Relaxed structures: MoPt2Si3

One point defect at a time was put into MoPt2Si3: Pt-on-Mo antisite; B interstitial. The perfect cell has 24 atoms. Its lattice was held, and the atoms relaxed.

MoPt2Si3 (Pmc21), relaxed in PBEsol (VASP):
{"group": "Pmc2_1", "cell": {"a": 3.493, "b": 9.139, "c": 5.465}, "sites": [["Mo", "2a", 0, 0.3949, 0.501], ["Pt", "2a", 0, 0.2861, 0.0013], ["Pt", "2b", 0.5, 0.0319, 0.9957], ["Si", "2a", 0, 0.1254, 0.6563], ["Si", "2b", 0.5, 0.2225, 0.3165], ["Si", "2b", 0.5, 0.4352, 0.8279]]}

A neutral Pt-on-Mo antisite in MoPt2Si3 (Pmc21), 24-atom cell, relaxed in PBEsol (VASP):
24
Lattice="-3.4925 0 -5.465 3.4925 0 -5.465 0 -9.1394 0" pbc="T T T"
Si -0.002 -8.009 -9.041
Mo -0.036 -5.561 -8.265
Pt 1.749 -0.337 -8.191
Pt -0.055 -2.627 -8.144
Si 1.73 -4.01 -7.315
Si -1.757 -7.11 -7.192
Si 1.691 -7.108 -7.2
Si -1.754 -4.038 -7.161
Si -0.007 -1.002 -6.39
Pt 3.474 -6.553 -5.481
Pt -0.048 -6.53 -5.471
Mo 3.449 -3.683 -5.478
Pt -1.811 -8.891 -5.439
Pt 1.762 -8.841 -5.442
Pt 0.307 -3.36 -5.439
Si -1.733 -5.097 -4.6
Si 1.691 -5.208 -4.536
Si -1.756 -2.13 -4.479
Si 1.895 -1.95 -4.425
Si -0.034 -7.986 -3.594
Mo -0.036 -5.557 -2.707
Pt 0.001 -2.631 -2.747
Pt 1.705 -0.291 -2.693
Si -0.017 -1.198 -0.868

A neutral B interstitial in MoPt2Si3 (Pmc21), 24-atom cell, relaxed in PBEsol (VASP):
25
Lattice="-3.4925 0 -5.465 3.4925 0 -5.465 0 -9.1394 0" pbc="T T T"
Si -0.012 -8.085 -9.066
Pt 0.132 -2.652 -8.273
Mo -0.134 -5.61 -8.154
Si -1.746 -3.705 -7.496
Si -1.746 -7.371 -7.318
Si 1.746 -7.155 -7.196
Si 1.746 -4.124 -7.234
B -1.746 -5.387 -6.394
Si 0.028 -1.213 -6.361
Pt -1.746 -8.936 -5.479
Pt 1.746 -8.881 -5.474
Pt -3.409 -6.618 -5.467
Pt -0.083 -6.618 -5.467
Mo -3.416 -3.722 -5.539
Mo -0.076 -3.722 -5.539
Si 1.746 -5.288 -4.605
Si -1.746 -2.062 -4.591
Si 1.746 -2.145 -4.533
Si -1.746 -5.138 -4.26
Si 0.012 -8.085 -3.601
Pt -0.132 -2.652 -2.808
Pt 1.746 -0.465 -2.782
Mo 0.134 -5.61 -2.689
Pt -1.746 -0.32 -2.735
Si -0.028 -1.213 -0.896
